Computed properties of RbMoRuAs2 (I-4m2)

RbMoRuAs2 was modelled from RbMoFeAs2 (I-4m2; itself made from RbFe2As2 by substitution) by replacing Fe by Ru.

We optimised the atoms and lattice with plane-wave PBE in Quantum ESPRESSO, keeping the symmetry. For comparison we relaxed it with the machine-learned potential PET-OMat-S.

Computing times, on virtual CPUs of a shared server
Method | k-points | One run
PBE (Quantum ESPRESSO) | 9×9×9 | 85 s on 6 CPUs
r2SCAN (VASP) | 9×9×9 | not given
PET-OMat-S | n/a | under 1 s on 1 CPU
One run is the wall time to compute the 5-atom cell from scratch, at fixed geometry with those k-points, plus any analysis of its bands, orbitals and charges, which differs between methods.

The density of states is a broadened average over interpolated bands, and can be 20% or more from the value at the Fermi level itself.

The crystal is tetragonal (I-4m2). Its primitive cell in POSCAR format:
RbMoRuAs2
1.0
0 -3.8942 0
-3.8942 0 0
1.9471 -1.9471 -7.7325
Ru As Rb Mo
1 2 1 1
Direct
0.75 0.75 0.5
0.3553 0.6447 0.2894
0.6447 0.3553 0.7106
0 0 0
0.25 0.25 0.5

Property | PBE | PET-OMat-S
Formation energy (eV/atom) | −0.263 | −0.259
Volume per atom (Å³) | 23.45 | 23.38
Bulk modulus (GPa) | n/a | 57
Density of states at E_F (states/eV per atom) | 0.60 | n/a

It has no band gap in PBE, and the states at the Fermi level are mainly Mo d and Ru d.

At 0 K, PET-OMat-S finds no imaginary vibration in a supercell of 20 atoms.